Relaxed structures: GdAlO3

One point defect at a time was put into GdAlO3: Gd-on-Al antisite; Gd vacancy. The perfect cell has 40 atoms. Its lattice was held, and the atoms relaxed.

GdAlO3 (R-3c), spin-polarized, relaxed in PBEsol (VASP):
{"group": "R-3c", "cell": {"a": 5.284, "c": 12.694}, "sites": [["Al", "6b", 0, 0, 0], ["Gd", "6a", 0, 0, 0.25], ["O", "18e", 0, 0.4323, 0.75]]}

GdAlO3 (R-3c), spin-polarized, relaxed in r2SCAN (VASP):
{"group": "R-3c", "cell": {"a": 5.288, "c": 12.734}, "sites": [["Al", "6b", 0, 0, 0], ["Gd", "6a", 0, 0, 0.25], ["O", "18e", 0, 0.4353, 0.75]]}

A neutral Gd-on-Al antisite in GdAlO3 (R-3c), 40-atom cell, spin-polarized, relaxed in PBEsol (VASP):
{"group": "R-3", "cell": {"a": 10.568, "c": 12.694}, "sites": [["Al", "3b", 0, 0, 0.5], ["Al", "9d", 0, 0.5, 0.5], ["Al", "9e", 0, 0.5, 0], ["Gd", "3a", 0, 0, 0], ["Gd", "6c", 0, 0, 0.2492], ["Gd", "18f", 0.017, 0.5032, 0.2522], ["O", "18f", 0.013, 0.7932, 0.2388], ["O", "18f", 0.015, 0.7239, 0.7324], ["O", "18f", 0.0333, 0.8517, 0.9069], ["O", "18f", 0.0689, 0.1673, 0.418]]}

A neutral Gd-on-Al antisite in GdAlO3 (R-3c), 40-atom cell, spin-polarized, relaxed in r2SCAN (VASP):
{"group": "R-3", "cell": {"a": 10.575, "c": 12.734}, "sites": [["Al", "3b", 0, 0, 0.5], ["Al", "9d", 0, 0.5, 0.5], ["Al", "9e", 0, 0.5, 0], ["Gd", "3a", 0, 0, 0], ["Gd", "6c", 0, 0, 0.2494], ["Gd", "18f", 0.0166, 0.5034, 0.252], ["O", "18f", 0.0131, 0.7922, 0.2391], ["O", "18f", 0.0143, 0.7244, 0.7329], ["O", "18f", 0.0352, 0.8528, 0.9069], ["O", "18f", 0.0695, 0.1671, 0.418]]}
